Relaxed structures: Ni2GaAs

Biaxial strain was applied to Ni2GaAs in the (001) plane. Positive strain is tensile. Indices refer to the conventional cell of the ordered crystal (Pmc21). The atoms and the rest of the lattice relaxed, so that the only stress is the imposed one.

Ni2GaAs (Pmc21), -2% biaxial strain in the (001) plane, relaxed in PBEsol (GPAW):
{"group": "Pmc2_1", "cell": {"a": 3.45, "b": 5.566, "c": 5.415}, "sites": [["As", "2a", 0, 0.3323, 0.1866], ["Ga", "2b", 0.5, 0.1493, 0.8101], ["Ni", "2a", 0, 0.0667, 0.5115], ["Ni", "2b", 0.5, 0.4388, 0.4918]]}

Ni2GaAs (Pmc21), -1% biaxial strain in the (001) plane, relaxed in PBEsol (GPAW):
{"group": "Pmc2_1", "cell": {"a": 3.485, "b": 5.623, "c": 5.353}, "sites": [["As", "2a", 0, 0.3329, 0.1872], ["Ga", "2b", 0.5, 0.1492, 0.8099], ["Ni", "2a", 0, 0.0648, 0.5112], ["Ni", "2b", 0.5, 0.4402, 0.4917]]}

Ni2GaAs (Pmc21), +1% biaxial strain in the (001) plane, relaxed in PBEsol (GPAW):
{"group": "Pmc2_1", "cell": {"a": 3.555, "b": 5.737, "c": 5.231}, "sites": [["As", "2a", 0, 0.334, 0.1895], ["Ga", "2b", 0.5, 0.149, 0.8086], ["Ni", "2a", 0, 0.06, 0.5104], ["Ni", "2b", 0.5, 0.4438, 0.4915]]}

Ni2GaAs (Pmc21), +2% biaxial strain in the (001) plane, relaxed in PBEsol (GPAW):
{"group": "Pmc2_1", "cell": {"a": 3.591, "b": 5.794, "c": 5.169}, "sites": [["As", "2a", 0, 0.3344, 0.1911], ["Ga", "2b", 0.5, 0.149, 0.8074], ["Ni", "2a", 0, 0.057, 0.5101], ["Ni", "2b", 0.5, 0.4464, 0.4913]]}

Ni2GaAs (Pmc21), +2% biaxial strain in the (001) plane, other dimensions held, relaxed in PBEsol (GPAW):
{"group": "Pmc2_1", "cell": {"a": 3.591, "b": 5.794, "c": 5.292}, "sites": [["As", "2a", 0, 0.3335, 0.1921], ["Ga", "2b", 0.5, 0.1493, 0.806], ["Ni", "2a", 0, 0.0579, 0.5092], ["Ni", "2b", 0.5, 0.4457, 0.4927]]}
